Relaxed structures: GeBi4Te7

In GeBi4Te7, one Bi atom in 12 (site 2 of 2) was replaced by Cd or Sb. All runs used one cell of 36 atoms, in which the atoms and the lattice relaxed.

GeBi4Te7 (P-3m1), relaxed in LDA (CP2K):
{"group": "P-3m1", "cell": {"a": 4.335, "c": 23.345}, "sites": [["Bi", "2d", "1/3", "2/3", 0.5864], ["Bi", "2d", "1/3", "2/3", 0.8434], ["Ge", "1a", 0, 0, 0], ["Te", "1b", 0, 0, 0.5], ["Te", "2c", 0, 0, 0.2312], ["Te", "2d", "1/3", "2/3", 0.0689], ["Te", "2d", "1/3", "2/3", 0.3389]]}

Cd substituting for Bi (site 2 of 2) in GeBi4Te7 (P-3m1), 1 in 12, relaxed in r2SCAN+rVV10 (our DFT code):
{"group": "P31m", "cell": {"a": 7.521, "c": 24.067}, "sites": [["Bi", "1a", 0, 0, 0.1567], ["Bi", "2b", "1/3", "2/3", 0.1566], ["Bi", "2b", "1/3", "2/3", 0.4136], ["Bi", "3c", 0, 0.6633, 0.5824], ["Bi", "3c", 0, 0.6669, 0.8449], ["Cd", "1a", 0, 0, 0.4132], ["Ge", "3c", 0, 0.3332, 0.0007], ["Te", "1a", 0, 0, 0.6543], ["Te", "1a", 0, 0, 0.9321], ["Te", "2b", "1/3", "2/3", 0.6563], ["Te", "2b", "1/3", "2/3", 0.9324], ["Te", "3c", 0, 0.3229, 0.4985], ["Te", "3c", 0, 0.3321, 0.2288], ["Te", "3c", 0, 0.3337, 0.7723], ["Te", "3c", 0, 0.6655, 0.0685], ["Te", "3c", 0, 0.6722, 0.3459]]}

Cd substituting for Bi (site 2 of 2) in GeBi4Te7 (P-3m1), 1 in 12, relaxed in rVV10 (our DFT code):
{"group": "P31m", "cell": {"a": 7.692, "c": 24.073}, "sites": [["Bi", "1a", 0, 0, 0.84], ["Bi", "2b", "1/3", "2/3", 0.5871], ["Bi", "2b", "1/3", "2/3", 0.8405], ["Bi", "3c", 0, 0.3333, 0.1579], ["Bi", "3c", 0, 0.3369, 0.4165], ["Cd", "1a", 0, 0, 0.5888], ["Ge", "3c", 0, 0.6677, 0.9992], ["Te", "1a", 0, 0, 0.0697], ["Te", "1a", 0, 0, 0.3439], ["Te", "2b", "1/3", "2/3", 0.0694], ["Te", "2b", "1/3", "2/3", 0.3417], ["Te", "3c", 0, 0.328, 0.6562], ["Te", "3c", 0, 0.3347, 0.9296], ["Te", "3c", 0, 0.6662, 0.2313], ["Te", "3c", 0, 0.6675, 0.7674], ["Te", "3c", 0, 0.6772, 0.5019]]}

Cd substituting for Bi (site 2 of 2) in GeBi4Te7 (P-3m1), 1 in 12, relaxed in LDA (CP2K):
{"group": "P31m", "cell": {"a": 7.467, "c": 23.32}, "sites": [["Bi", "1a", 0, 0, 0.8399], ["Bi", "2b", "1/3", "2/3", 0.5872], ["Bi", "2b", "1/3", "2/3", 0.8408], ["Bi", "3c", 0, 0.3331, 0.1576], ["Bi", "3c", 0, 0.3372, 0.4164], ["Cd", "1a", 0, 0, 0.5877], ["Ge", "3c", 0, 0.6672, 0.9992], ["Te", "1a", 0, 0, 0.069], ["Te", "1a", 0, 0, 0.3424], ["Te", "2b", "1/3", "2/3", 0.0686], ["Te", "2b", "1/3", "2/3", 0.3398], ["Te", "3c", 0, 0.326, 0.6576], ["Te", "3c", 0, 0.3351, 0.9306], ["Te", "3c", 0, 0.666, 0.2329], ["Te", "3c", 0, 0.6675, 0.7658], ["Te", "3c", 0, 0.6786, 0.5026]]}

Sb substituting for Bi (site 2 of 2) in GeBi4Te7 (P-3m1), 1 in 12, relaxed in r2SCAN+rVV10 (our DFT code):
{"group": "P31m", "cell": {"a": 7.543, "c": 24.24}, "sites": [["Bi", "1a", 0, 0, 0.8458], ["Bi", "2b", "1/3", "2/3", 0.5838], ["Bi", "2b", "1/3", "2/3", 0.8464], ["Bi", "3c", 0, 0.3335, 0.1534], ["Bi", "3c", 0, 0.335, 0.4163], ["Ge", "3c", 0, 0.6669, 0.9998], ["Sb", "1a", 0, 0, 0.586], ["Te", "1a", 0, 0, 0.0674], ["Te", "1a", 0, 0, 0.3449], ["Te", "2b", "1/3", "2/3", 0.0675], ["Te", "2b", "1/3", "2/3", 0.3443], ["Te", "3c", 0, 0.3242, 0.6551], ["Te", "3c", 0, 0.3326, 0.9321], ["Te", "3c", 0, 0.6649, 0.7745], ["Te", "3c", 0, 0.6667, 0.2251], ["Te", "3c", 0, 0.6684, 0.5011]]}

Sb substituting for Bi (site 2 of 2) in GeBi4Te7 (P-3m1), 1 in 12, relaxed in rVV10 (our DFT code):
{"group": "P31m", "cell": {"a": 7.716, "c": 24.115}, "sites": [["Bi", "1a", 0, 0, 0.1579], ["Bi", "2b", "1/3", "2/3", 0.1572], ["Bi", "2b", "1/3", "2/3", 0.4146], ["Bi", "3c", 0, 0.6652, 0.5853], ["Bi", "3c", 0, 0.6665, 0.8429], ["Ge", "3c", 0, 0.3331, 0.0002], ["Sb", "1a", 0, 0, 0.4125], ["Te", "1a", 0, 0, 0.6582], ["Te", "1a", 0, 0, 0.9305], ["Te", "2b", "1/3", "2/3", 0.6586], ["Te", "2b", "1/3", "2/3", 0.9304], ["Te", "3c", 0, 0.3316, 0.499], ["Te", "3c", 0, 0.3333, 0.7699], ["Te", "3c", 0, 0.3352, 0.2305], ["Te", "3c", 0, 0.6675, 0.0701], ["Te", "3c", 0, 0.6742, 0.3419]]}

Sb substituting for Bi (site 2 of 2) in GeBi4Te7 (P-3m1), 1 in 12, relaxed in LDA (CP2K):
{"group": "P31m", "cell": {"a": 7.498, "c": 23.326}, "sites": [["Bi", "1a", 0, 0, 0.8424], ["Bi", "2b", "1/3", "2/3", 0.586], ["Bi", "2b", "1/3", "2/3", 0.843], ["Bi", "3c", 0, 0.3335, 0.1568], ["Bi", "3c", 0, 0.3352, 0.4145], ["Ge", "3c", 0, 0.6668, 0.9998], ["Sb", "1a", 0, 0, 0.5869], ["Te", "1a", 0, 0, 0.0688], ["Te", "1a", 0, 0, 0.3399], ["Te", "2b", "1/3", "2/3", 0.0688], ["Te", "2b", "1/3", "2/3", 0.3392], ["Te", "3c", 0, 0.3263, 0.6602], ["Te", "3c", 0, 0.3327, 0.9307], ["Te", "3c", 0, 0.6647, 0.7679], ["Te", "3c", 0, 0.6668, 0.2316], ["Te", "3c", 0, 0.6698, 0.5011]]}
